Computed properties of Pt3Ni4Cu (I4/mmm)

The starting structure is a calculated one from the Alexandria database (agm005981940).

PBEsol: plane-wave DFT (VASP), gave the structure
HSE06: hybrid DFT (our DFT code), at the PBEsol geometry
AM05+SOC: plane-wave DFT (VASP), at the PBEsol geometry

Computing times, on virtual CPUs of a shared AMD EPYC server
Method | k-points | One run
PBEsol (VASP) | 10×10×10 | not given
AM05+SOC (VASP) | 10×10×10 | not given
rMS-RPBEl (VASP) | 10×10×10 | not given
r2SCAN (our DFT code) | 10×10×10 | 1.7 min on 1 CPU
HSE06 (our DFT code) | 8×8×8 | 58 s on 16 CPUs
HISS (our DFT code) | 8×8×8 | 68 s on 16 CPUs
PBEsol+DMFT (w2dynamics) | 10×10×10 | not given
One run is the wall time to compute the 8-atom cell from scratch, at fixed geometry with those k-points, plus any analysis of its bands, orbitals and charges, which differs between methods. DMFT's k-points and times are for primitive cells, which can have fewer atoms, and one run covers its bands and all the iterations of its loop.

The anisotropy is the energy with the spins across an axis, as a mean over such directions, less that with them along it. Here that axis is the crystal's main axis of symmetry. It is the spin-orbit part alone, with no dipolar or shape energy, for a perfectly ordered crystal at 0 K, from the magnetic force theorem on a finer k-mesh than the one listed (in the first method, 17×17×17). In tests on 17 metals, PBEsol gave the measured sign for 16, but came within a factor of two for only 10. HSE06 tends to make a metal's bands too wide and its moments too large, so a GGA is often nearer to measurement. The spins were started parallel, and another order may lie lower. The k-mesh alone can make changes of about 3% in the density of states, so its trend here is hardly resolved.

The crystal is tetragonal, I4/mmm (No. 139), with a = 3.733 Å, c = 14.227 Å. Its sites are Ni 8g (0, 1/2, 0.1227); Cu 2b (0, 0, 1/2); Pt 2a (0, 0, 0), 4e (0, 0, 0.2497).

At 0 K, PBEsol in our DFT code finds no imaginary vibration at the zone centre.

Property | Method and value
Formation energy (eV/atom) | PBEsol gives −0.060
Spin moment per atom (μB) | PBEsol gives 0.40, HSE06 gives 0.52, AM05+SOC gives 0.32
Volume per atom (Å³) | PBEsol gives 12.39
Magnetocrystalline anisotropy (positive for an easy axis), in meV/atom | PBEsol gives 0.525

It has no band gap in PBEsol, and the states at the Fermi level are mainly Ni d and Pt d. It has none in HSE06 or HISS either. rVV10 in our DFT code disagrees on the magnetocrystalline anisotropy (positive for an easy axis), giving 0.280 meV/atom. Dynamical mean-field theory (PBEsol+DMFT in w2dynamics; U = 8.5 eV and J = 0.93 eV on Ni d) describes the paramagnet at 600 K. Such results depend on U and J. The paramagnet is a Fermi liquid. It has a mass enhancement of 1.8 and no large unscreened d moment.